Relaxed structures: WMoAl10

In WMoAl10, one Al atom in 30 (site 5 of 5) was replaced by Ga, In or Sn. All runs used one cell of 36 atoms, in which the atoms and the lattice relaxed.

Ga substituting for Al (site 5 of 5) in WMoAl10 (P312), 1 in 30, relaxed in PBEsol (VASP):
{"group": "R32", "cell": {"a": 8.454, "c": 26.445}, "sites": [["Al", "6c", 0, 0, 0.3333], ["Al", "9d", 0, 0.6661, 0], ["Al", "9e", 0, 0.3332, 0.5], ["Al", "9e", 0, 0.6666, 0.5], ["Al", "18f", 0.1078, 0.221, 0.7501], ["Al", "18f", 0.1079, 0.2208, 0.4167], ["Al", "18f", 0.108, 0.2204, 0.0833], ["Ga", "3a", 0, 0, 0], ["Mo", "3b", 0, 0, 0.5], ["Mo", "6c", 0, 0, 0.1666], ["W", "9d", 0, 0.3342, 0]]}

In substituting for Al (site 5 of 5) in WMoAl10 (P312), 1 in 30, relaxed in PBEsol (VASP):
{"group": "R32", "cell": {"a": 8.495, "c": 26.547}, "sites": [["Al", "6c", 0, 0, 0.3335], ["Al", "9d", 0, 0.6627, 0], ["Al", "9e", 0, 0.3334, 0.5], ["Al", "9e", 0, 0.6654, 0.5], ["Al", "18f", 0.1069, 0.2205, 0.7499], ["Al", "18f", 0.1082, 0.5509, 0.7514], ["Al", "18f", 0.1086, 0.2205, 0.417], ["In", "3a", 0, 0, 0], ["Mo", "3b", 0, 0, 0.5], ["Mo", "6c", 0, 0, 0.167], ["W", "9d", 0, 0.3399, 0]]}

Sn substituting for Al (site 5 of 5) in WMoAl10 (P312), 1 in 30, relaxed in PBEsol (VASP):
{"group": "R32", "cell": {"a": 8.498, "c": 26.55}, "sites": [["Al", "6c", 0, 0, 0.1665], ["Al", "9d", 0, 0.3339, 0], ["Al", "9d", 0, 0.6657, 0], ["Al", "9e", 0, 0.6592, 0.5], ["Al", "18f", 0.1067, 0.2206, 0.25], ["Al", "18f", 0.107, 0.2203, 0.917], ["Al", "18f", 0.1075, 0.5508, 0.252], ["Mo", "3a", 0, 0, 0], ["Mo", "6c", 0, 0, 0.3331], ["Sn", "3b", 0, 0, 0.5], ["W", "9e", 0, 0.336, 0.5]]}
